Relaxed structures: Ba2Cu2PSb

In Ba2Cu2PSb, one Sb atom in 4 was replaced by Ge, Sn or Te. All runs used one cell of 24 atoms, in which the atoms and the lattice relaxed.

Ge substituting for Sb in Ba2Cu2PSb (P-6m2), 1 in 4, relaxed in PBEsol (VASP):
{"group": "P-6m2", "cell": {"a": 8.638, "c": 9.382}, "sites": [["Ba", "2i", "2/3", "1/3", 0.2335], ["Ba", "6n", 0.1648, 0.3297, 0.2365], ["Cu", "1a", 0, 0, 0], ["Cu", "1d", "1/3", "2/3", 0.5], ["Cu", "3j", 0.002, 0.501, 0], ["Cu", "3k", 0.3166, 0.1583, 0.5], ["Ge", "1b", 0, 0, 0.5], ["P", "1c", "1/3", "2/3", 0], ["P", "3j", 0.3337, 0.1668, 0], ["Sb", "3k", 0.5014, 0.0028, 0.5]]}

Sn substituting for Sb in Ba2Cu2PSb (P-6m2), 1 in 4, relaxed in PBEsol (VASP):
{"group": "P-6m2", "cell": {"a": 8.701, "c": 9.416}, "sites": [["Ba", "2i", "2/3", "1/3", 0.2346], ["Ba", "6n", 0.1665, 0.3331, 0.2329], ["Cu", "1a", 0, 0, 0], ["Cu", "1d", "1/3", "2/3", 0.5], ["Cu", "3j", 0.5005, 0.001, 0], ["Cu", "3k", 0.3339, 0.1669, 0.5], ["P", "1c", "1/3", "2/3", 0], ["P", "3j", 0.3344, 0.1672, 0], ["Sb", "3k", 0.0009, 0.5005, 0.5], ["Sn", "1b", 0, 0, 0.5]]}

Te substituting for Sb in Ba2Cu2PSb (P-6m2), 1 in 4, relaxed in PBEsol (VASP):
{"group": "P-6m2", "cell": {"a": 8.687, "c": 9.392}, "sites": [["Ba", "2i", "2/3", "1/3", 0.2345], ["Ba", "6n", 0.1677, 0.3355, 0.233], ["Cu", "1a", 0, 0, 0], ["Cu", "1d", "1/3", "2/3", 0.5], ["Cu", "3j", 0.5006, 0.0013, 0], ["Cu", "3k", 0.3382, 0.1691, 0.5], ["P", "1c", "1/3", "2/3", 0], ["P", "3j", 0.3326, 0.1663, 0], ["Sb", "3k", 0.0021, 0.501, 0.5], ["Te", "1b", 0, 0, 0.5]]}
